Relaxed structures: SnGeBi2Te5

In SnGeBi2Te5, every Bi atom was replaced by Sc, In or Sb. Each began in the structure of SnGeBi2Te5, and the atoms and the lattice relaxed within its symmetry.

SnGeSb2Te5 (R3m), relaxed in rev-vdW-DF2 (VASP):
{"group": "R3m", "cell": {"a": 4.295, "c": 54.085}, "sites": [["Ge", "3a", 0, 0, 0.0893], ["Sb", "3a", 0, 0, 0.3091], ["Sb", "3a", 0, 0, 0.9021], ["Sn", "3a", 0, 0, 0.493], ["Te", "3a", 0, 0, 0.0073], ["Te", "3a", 0, 0, 0.2027], ["Te", "3a", 0, 0, 0.3966], ["Te", "3a", 0, 0, 0.6046], ["Te", "3a", 0, 0, 0.7955]]}

SnGeIn2Te5 (R3m), held on the lattice of SnGeBi2Te5, relaxed in rev-vdW-DF2 (VASP):
{"group": "R3m", "cell": {"a": 4.35, "c": 54.577}, "sites": [["Ge", "3a", 0, 0, 0.0895], ["In", "3a", 0, 0, 0.3073], ["In", "3a", 0, 0, 0.9022], ["Sn", "3a", 0, 0, 0.4963], ["Te", "3a", 0, 0, 0.0012], ["Te", "3a", 0, 0, 0.205], ["Te", "3a", 0, 0, 0.3973], ["Te", "3a", 0, 0, 0.6022], ["Te", "3a", 0, 0, 0.799]]}
